Relaxed structures: Cd2OS

The amount of P in Cd2OS was varied, by putting it in place of one S atom in cells of 32 and 16 atoms. In each cell the atoms and the lattice relaxed.

P substituting for S in Cd2OS (I-42d), 12.5% P, spin-polarized, relaxed in r2SCAN (VASP):
{"group": "I-4", "cell": {"a": 7.831, "c": 21.393}, "sites": [["Cd", "8g", 0.0221, 0.7255, 0.0627], ["Cd", "8g", 0.023, 0.2255, 0.3136], ["Cd", "8g", 0.0278, 0.7238, 0.5623], ["Cd", "8g", 0.0317, 0.2227, 0.8097], ["O", "4e", 0, 0, 0.2519], ["O", "4f", 0, 0.5, 0.0007], ["O", "8g", 0.2474, 0.7488, 0.1246], ["P", "2d", 0, 0.5, 0.75], ["S", "2a", 0, 0, 0], ["S", "2b", 0, 0, 0.5], ["S", "2c", 0, 0.5, 0.25], ["S", "8g", 0.2437, 0.7472, 0.8745]]}

P substituting for S in Cd2OS (I-42d), 12.5% P, spin-polarized, relaxed in PBEsol (VASP):
{"group": "I-4", "cell": {"a": 7.765, "c": 21.335}, "sites": [["Cd", "8g", 0.0215, 0.726, 0.0627], ["Cd", "8g", 0.0231, 0.226, 0.3132], ["Cd", "8g", 0.0268, 0.7249, 0.5624], ["Cd", "8g", 0.0297, 0.225, 0.8101], ["O", "4e", 0, 0, 0.2511], ["O", "4f", 0, 0.5, 0.0004], ["O", "8g", 0.2474, 0.749, 0.1246], ["P", "2d", 0, 0.5, 0.75], ["S", "2a", 0, 0, 0], ["S", "2b", 0, 0, 0.5], ["S", "2c", 0, 0.5, 0.25], ["S", "8g", 0.2452, 0.7472, 0.8745]]}

P substituting for S in Cd2OS (I-42d), 25% P, spin-polarized, relaxed in r2SCAN (VASP):
16
Lattice="-2.781 2.7738 5.3023 2.781 -2.7738 5.3023 5.5804 5.566 0" pbc="T T T"
P 2.786 0.005 2.692
O 5.576 2.788 2.71
Cd 1.425 1.755 3.924
Cd 4.198 3.958 3.998
S 0.018 0.09 5.299
O 2.8 2.835 5.301
S -0.009 5.467 5.299
O 2.789 8.287 5.301
Cd 1.672 -1.383 6.576
Cd 3.899 1.392 6.576
Cd 1.699 4.155 6.719
Cd 3.89 6.968 6.719
O 2.786 0.005 7.894
S 5.576 2.788 7.904
Cd 1.365 1.028 9.227
Cd 4.172 4.391 9.3

P substituting for S in Cd2OS (I-42d), 25% P, spin-polarized, relaxed in PBEsol (VASP):
16
Lattice="-2.7479 2.7454 5.3147 2.7479 -2.7454 5.3147 5.5143 5.5093 0" pbc="T T T"
P 2.752 0.005 2.687
O 5.51 2.759 2.688
Cd 1.417 1.712 3.946
Cd 4.156 3.915 4
S 0.031 0.069 5.309
O 2.771 2.806 5.313
S -0.022 5.431 5.309
O 2.753 8.203 5.313
Cd 1.651 -1.375 6.61
Cd 3.854 1.384 6.61
Cd 1.654 4.111 6.715
Cd 3.87 6.898 6.715
O 2.752 0.005 7.937
S 5.51 2.759 7.938
Cd 1.34 1.042 9.261
Cd 4.115 4.349 9.314
